Crystal record: InAlWS6 (P-31c)

InAlWS6 was built from InAlWO6 (P-31c) by replacing O by S.

We optimised the atoms and lattice with plane-wave r2SCAN in VASP, keeping the symmetry. For comparison we relaxed it with PBEsol (GPAW) and the machine-learned potential PET-MAD-S 1.6.

Computing times, on virtual CPUs of a shared AMD EPYC server
Method | k-points | One run
r2SCAN (VASP) | 6×6×3 | not given
r2SCAN (GPAW) | 6×6×3 | 42 min on 8 CPUs
PBEsol (GPAW) | 6×6×3 | 4.1 min on 8 CPUs
r2SCAN+rVV10 (VASP) | 6×6×3 | not given
mBEEF (VASP) | 6×6×3 | not given
PET-MAD-S 1.6 | n/a | under 1 s on 1 CPU
One run is the wall time to compute the 18-atom cell from scratch, at fixed geometry with those k-points, plus any analysis of its bands, orbitals and charges, which differs between methods.

A machine-learned potential finds that this structure, once disturbed, distorts and gains at least 47 meV per atom. The formation energy's elemental references include the S8 molecule. The density of states is a broadened average over interpolated bands, and can be 20% or more from the value at the Fermi level itself.

The crystal is trigonal (P-31c). Its primitive cell in POSCAR format:
InAlWS6
1.0
6.1467 0 0
-3.0734 5.3232 0
0 0 11.0367
S Al In W
12 2 2 2
Direct
0.9994 0.3645 0.1285
0.0006 0.6355 0.8715
0.6355 0.6349 0.1285
0.3645 0.3651 0.8715
0.3651 0.0006 0.1285
0.6349 0.9994 0.8715
0.6355 0.0006 0.3715
0.3645 0.9994 0.6285
0.3651 0.3645 0.3715
0.6349 0.6355 0.6285
0.9994 0.6349 0.3715
0.0006 0.3651 0.6285
0.3333 0.6667 0.25
0.6667 0.3333 0.75
0 0 0
0 0 0.5
0.6667 0.3333 0.25
0.3333 0.6667 0.75

Method | Formation energy (eV/atom) | Volume per atom (Å³) | Bulk modulus (GPa) | Density of states within 0.4 eV of E_F (states/eV per atom)
r2SCAN | −0.649 | 20.06 | n/a | 0.22
PBEsol | −0.563 | 19.59 | n/a | 0.32
PET-MAD-S 1.6 | n/a | 20.02 | 84 | n/a

It has no band gap in r2SCAN, and the states at the Fermi level are mainly S p and W d.

At 0 K, PET-MAD-S 1.6 finds it unstable, with imaginary vibration at the zone centre (down to 29i cm⁻¹).